Relaxed structures: La2AuCu4Si3

In La2AuCu4Si3, one Si atom in 9 (4-fold site) was replaced by Ga, In or Sb. All runs used one cell of 30 atoms, in which the atoms and the lattice relaxed.

La2AuCu4Si3 (C222), relaxed in PBEsol:
{"group": "C222", "cell": {"a": 5.883, "b": 5.908, "c": 9.884}, "sites": [["Au", "2c", 0, 0.5, 0.5], ["Cu", "2a", 0, 0, 0], ["Cu", "2b", 0, 0.5, 0], ["Cu", "4k", 0.25, 0.25, 0.3599], ["La", "4k", 0.25, 0.25, 0.7573], ["Si", "2d", 0, 0, 0.5], ["Si", "4k", 0.25, 0.25, 0.1239]]}

Ga substituting for Si (4-fold site) in La2AuCu4Si3 (C222), 1 in 9, relaxed in PBEsol:
{"group": "C222", "cell": {"a": 5.909, "b": 17.702, "c": 9.906}, "sites": [["Au", "2c", 0, 0.5, 0.5], ["Au", "4h", 0, 0.1611, 0.5], ["Cu", "2a", 0, 0, 0], ["Cu", "2b", 0, 0.5, 0], ["Cu", "4g", 0, 0.1693, 0], ["Cu", "4g", 0, 0.3303, 0], ["Cu", "4k", 0.25, 0.25, 0.3678], ["Cu", "8l", 0.2382, 0.4152, 0.6462], ["Ga", "2d", 0, 0, 0.5], ["La", "4k", 0.25, 0.25, 0.7522], ["La", "8l", 0.2496, 0.0837, 0.2392], ["Si", "4h", 0, 0.3356, 0.5], ["Si", "4k", 0.25, 0.25, 0.129], ["Si", "8l", 0.2498, 0.4158, 0.8793]]}

Ga substituting for Si (4-fold site) in La2AuCu4Si3 (C222), 1 in 9, relaxed in r2SCAN:
{"group": "C222", "cell": {"a": 5.985, "b": 17.923, "c": 9.934}, "sites": [["Au", "2c", 0, 0.5, 0.5], ["Au", "4h", 0, 0.1625, 0.5], ["Cu", "2a", 0, 0, 0], ["Cu", "2b", 0, 0.5, 0], ["Cu", "4g", 0, 0.1682, 0], ["Cu", "4g", 0, 0.3313, 0], ["Cu", "4k", 0.25, 0.25, 0.3674], ["Cu", "8l", 0.2383, 0.4146, 0.6426], ["Ga", "2d", 0, 0, 0.5], ["La", "4k", 0.25, 0.25, 0.7549], ["La", "8l", 0.25, 0.0838, 0.2393], ["Si", "4h", 0, 0.3341, 0.5], ["Si", "4k", 0.25, 0.25, 0.1275], ["Si", "8l", 0.2499, 0.4163, 0.8775]]}

In substituting for Si (4-fold site) in La2AuCu4Si3 (C222), 1 in 9, relaxed in PBEsol:
{"group": "C222", "cell": {"a": 5.926, "b": 17.779, "c": 9.951}, "sites": [["Au", "2c", 0, 0.5, 0.5], ["Au", "4h", 0, 0.1649, 0.5], ["Cu", "2a", 0, 0, 0], ["Cu", "2b", 0, 0.5, 0], ["Cu", "4g", 0, 0.1679, 0], ["Cu", "4g", 0, 0.3317, 0], ["Cu", "4k", 0.25, 0.25, 0.3612], ["Cu", "8l", 0.2284, 0.4106, 0.6462], ["In", "2d", 0, 0, 0.5], ["La", "4k", 0.25, 0.25, 0.7578], ["La", "8l", 0.2491, 0.4153, 0.2364], ["Si", "4h", 0, 0.3312, 0.5], ["Si", "4k", 0.25, 0.25, 0.1251], ["Si", "8l", 0.2498, 0.0835, 0.8783]]}

In substituting for Si (4-fold site) in La2AuCu4Si3 (C222), 1 in 9, relaxed in r2SCAN:
{"group": "C222", "cell": {"a": 6.005, "b": 18.007, "c": 9.977}, "sites": [["Au", "2c", 0, 0.5, 0.5], ["Au", "4h", 0, 0.1639, 0.5], ["Cu", "2a", 0, 0, 0], ["Cu", "2b", 0, 0.5, 0], ["Cu", "4g", 0, 0.1683, 0], ["Cu", "4g", 0, 0.3311, 0], ["Cu", "4k", 0.25, 0.25, 0.3651], ["Cu", "8l", 0.2275, 0.4106, 0.6446], ["In", "2d", 0, 0, 0.5], ["La", "4k", 0.25, 0.25, 0.7574], ["La", "8l", 0.2486, 0.4152, 0.235], ["Si", "4h", 0, 0.3317, 0.5], ["Si", "4k", 0.25, 0.25, 0.1265], ["Si", "8l", 0.2499, 0.0837, 0.8779]]}

Sb substituting for Si (4-fold site) in La2AuCu4Si3 (C222), 1 in 9, relaxed in PBEsol:
{"group": "C222", "cell": {"a": 5.929, "b": 17.701, "c": 9.988}, "sites": [["Au", "2c", 0, 0.5, 0.5], ["Au", "4h", 0, 0.1707, 0.5], ["Cu", "2a", 0, 0, 0], ["Cu", "2b", 0, 0.5, 0], ["Cu", "4g", 0, 0.1659, 0], ["Cu", "4g", 0, 0.3341, 0], ["Cu", "4k", 0.25, 0.25, 0.3531], ["Cu", "8l", 0.2318, 0.4094, 0.6437], ["La", "4k", 0.25, 0.25, 0.7635], ["La", "8l", 0.2494, 0.084, 0.2379], ["Sb", "2d", 0, 0, 0.5], ["Si", "4h", 0, 0.3289, 0.5], ["Si", "4k", 0.25, 0.25, 0.1207], ["Si", "8l", 0.2493, 0.4169, 0.8768]]}

Sb substituting for Si (4-fold site) in La2AuCu4Si3 (C222), 1 in 9, relaxed in r2SCAN:
{"group": "C222", "cell": {"a": 6.005, "b": 17.922, "c": 10.023}, "sites": [["Au", "2c", 0, 0.5, 0.5], ["Au", "4h", 0, 0.1701, 0.5], ["Cu", "2a", 0, 0, 0], ["Cu", "2b", 0, 0.5, 0], ["Cu", "4g", 0, 0.1664, 0], ["Cu", "4g", 0, 0.3336, 0], ["Cu", "4k", 0.25, 0.25, 0.3563], ["Cu", "8l", 0.2306, 0.4093, 0.6422], ["La", "4k", 0.25, 0.25, 0.7636], ["La", "8l", 0.2497, 0.084, 0.2367], ["Sb", "2d", 0, 0, 0.5], ["Si", "4h", 0, 0.3293, 0.5], ["Si", "4k", 0.25, 0.25, 0.1221], ["Si", "8l", 0.2492, 0.4167, 0.8766]]}
